Relaxed structures: Th2BiN2

Hydrostatic pressure was applied to Th2BiN2. The atoms and the lattice relaxed at each pressure.

Th2BiN2 (I4/mmm), relaxed in r2SCAN (our DFT code):
{"group": "I4/mmm", "cell": {"a": 4.071, "c": 14.141}, "sites": [["Bi", "2a", 0, 0, 0], ["N", "4d", 0, 0.5, 0.25], ["Th", "4e", 0, 0, 0.3312]]}

Th2BiN2 (I4/mmm), relaxed in PBEsol (our DFT code):
{"group": "I4/mmm", "cell": {"a": 4.031, "c": 13.894}, "sites": [["Bi", "2a", 0, 0, 0], ["N", "4d", 0, 0.5, 0.25], ["Th", "4e", 0, 0, 0.3325]]}

Th2BiN2 (I4/mmm), relaxed in optB86b-vdW (VASP):
{"group": "I4/mmm", "cell": {"a": 4.063, "c": 13.932}, "sites": [["Bi", "2a", 0, 0, 0], ["N", "4d", 0, 0.5, 0.25], ["Th", "4e", 0, 0, 0.3327]]}

Th2BiN2 (I4/mmm), relaxed in SCAN (VASP):
{"group": "I4/mmm", "cell": {"a": 4.058, "c": 14.063}, "sites": [["Bi", "2a", 0, 0, 0], ["N", "4d", 0, 0.5, 0.25], ["Th", "4e", 0, 0, 0.3317]]}

Th2BiN2 (I4/mmm), at 1 GPa, relaxed in r2SCAN (our DFT code):
{"group": "I4/mmm", "cell": {"a": 4.058, "c": 14.036}, "sites": [["Bi", "2a", 0, 0, 0], ["N", "4d", 0, 0.5, 0.25], ["Th", "4e", 0, 0, 0.3319]]}

Th2BiN2 (I4/mmm), at 1 GPa, relaxed in PBEsol (our DFT code):
{"group": "I4/mmm", "cell": {"a": 4.019, "c": 13.786}, "sites": [["Bi", "2a", 0, 0, 0], ["N", "4d", 0, 0.5, 0.25], ["Th", "4e", 0, 0, 0.3333]]}

Th2BiN2 (I4/mmm), at 1 GPa, relaxed in optB86b-vdW (VASP):
{"group": "I4/mmm", "cell": {"a": 4.051, "c": 13.824}, "sites": [["Bi", "2a", 0, 0, 0], ["N", "4d", 0, 0.5, 0.25], ["Th", "4e", 0, 0, 0.3334]]}

Th2BiN2 (I4/mmm), at 1 GPa, relaxed in SCAN (VASP):
{"group": "I4/mmm", "cell": {"a": 4.045, "c": 13.957}, "sites": [["Bi", "2a", 0, 0, 0], ["N", "4d", 0, 0.5, 0.25], ["Th", "4e", 0, 0, 0.3324]]}

Th2BiN2 (I4/mmm), at 2 GPa, relaxed in r2SCAN (our DFT code):
{"group": "I4/mmm", "cell": {"a": 4.046, "c": 13.937}, "sites": [["Bi", "2a", 0, 0, 0], ["N", "4d", 0, 0.5, 0.25], ["Th", "4e", 0, 0, 0.3326]]}

Th2BiN2 (I4/mmm), at 2 GPa, relaxed in PBEsol (our DFT code):
{"group": "I4/mmm", "cell": {"a": 4.008, "c": 13.688}, "sites": [["Bi", "2a", 0, 0, 0], ["N", "4d", 0, 0.5, 0.25], ["Th", "4e", 0, 0, 0.3339]]}

Th2BiN2 (I4/mmm), at 2 GPa, relaxed in optB86b-vdW (VASP):
{"group": "I4/mmm", "cell": {"a": 4.04, "c": 13.722}, "sites": [["Bi", "2a", 0, 0, 0], ["N", "4d", 0, 0.5, 0.25], ["Th", "4e", 0, 0, 0.3341]]}

Th2BiN2 (I4/mmm), at 2 GPa, relaxed in SCAN (VASP):
{"group": "I4/mmm", "cell": {"a": 4.034, "c": 13.858}, "sites": [["Bi", "2a", 0, 0, 0], ["N", "4d", 0, 0.5, 0.25], ["Th", "4e", 0, 0, 0.3331]]}

Th2BiN2 (I4/mmm), at 4 GPa, relaxed in r2SCAN (our DFT code):
{"group": "I4/mmm", "cell": {"a": 4.025, "c": 13.754}, "sites": [["Bi", "2a", 0, 0, 0], ["N", "4d", 0, 0.5, 0.25], ["Th", "4e", 0, 0, 0.3338]]}

Th2BiN2 (I4/mmm), at 4 GPa, relaxed in PBEsol (our DFT code):
{"group": "I4/mmm", "cell": {"a": 3.988, "c": 13.502}, "sites": [["Bi", "2a", 0, 0, 0], ["N", "4d", 0, 0.5, 0.25], ["Th", "4e", 0, 0, 0.3352]]}

Th2BiN2 (I4/mmm), at 4 GPa, relaxed in optB86b-vdW (VASP):
{"group": "I4/mmm", "cell": {"a": 4.019, "c": 13.533}, "sites": [["Bi", "2a", 0, 0, 0], ["N", "4d", 0, 0.5, 0.25], ["Th", "4e", 0, 0, 0.3354]]}

Th2BiN2 (I4/mmm), at 4 GPa, relaxed in SCAN (VASP):
{"group": "I4/mmm", "cell": {"a": 4.013, "c": 13.667}, "sites": [["Bi", "2a", 0, 0, 0], ["N", "4d", 0, 0.5, 0.25], ["Th", "4e", 0, 0, 0.3343]]}
